Cubic BaLaSn2O6 from first principles

BaLaSn2O6 was built from BaLaAl2O6 (Fm-3m; itself made from BaLaFe2O6 by substitution) by replacing Al by Sn.

How was it computed?
Structure relaxed by r2SCAN in our DFT code. Relaxed separately: the hybrid HSE06 (our DFT code), PBEsol (our DFT code) and the machine-learned potential SevenNet-l3i5.

Computing times, on virtual CPUs of a shared AMD EPYC server
Method | k-points | One run
r2SCAN (our DFT code) | 7×7×7 | 26 s on 1 CPU
r2SCAN (VASP) | 7×7×7 | not given
PBEsol (our DFT code) | 7×7×7 | 18 s on 1 CPU
r2SCAN (our DFT code, second run) | 7×7×7 | 15 s on 1 CPU
OFR2 (VASP) | 7×7×7 | not given
HSE06 (our DFT code) | 7×7×7 | 32 s on 6 CPUs
SevenNet-l3i5 | n/a | under 1 s on 1 CPU
One run is the wall time to compute the 10-atom cell from scratch, at fixed geometry with those k-points, plus any analysis of its bands, orbitals and charges, which differs between methods.

A machine-learned potential finds that this structure, once disturbed, distorts and gains at least 113 meV per atom. HSE06 tends to make a metal's bands too wide and its moments too large, so a GGA is often nearer to measurement. The density of states is a broadened average over interpolated bands, and can be 20% or more from the value at the Fermi level itself. A review of the runs doubts the density of states, as the average over energy may be far from the value at the Fermi level itself, and can even change the other way.

Where are the atoms?
Cubic, Fm-3m (No. 225), with a = 8.346 Å
O 24d (0, 1/4, 1/4)
Sn 8c (1/4, 1/4, 1/4)
Ba 4b (0, 0, 1/2)
La 4a (0, 0, 0)

What is known of its stability?
At 0 K, PBEsol finds it unstable, with imaginary vibration at the zone centre (down to 214i cm⁻¹).

What does the calculation predict?
Formation energy (eV/atom): r2SCAN gives −2.377, HSE06 gives −2.146, PBEsol gives −2.231, SevenNet-l3i5 gives −2.162
Volume per atom (Å³): r2SCAN gives 14.53, HSE06 gives 14.46, PBEsol gives 14.43, SevenNet-l3i5 gives 14.84
Bulk modulus (GPa): HSE06 gives 130, PBEsol gives 133, SevenNet-l3i5 gives 139
Density of states at E_F (states/eV per atom): r2SCAN gives 1.82, HSE06 gives 0.17, PBEsol gives 1.94
Shear modulus (GPa): HSE06 gives 71, PBEsol gives 72, SevenNet-l3i5 gives 76
Debye temperature from elasticity (K): HSE06 gives 434, PBEsol gives 436, SevenNet-l3i5 gives 451

It has no band gap in r2SCAN, and the states at the Fermi level are mainly La f. It has none in HSE06 either.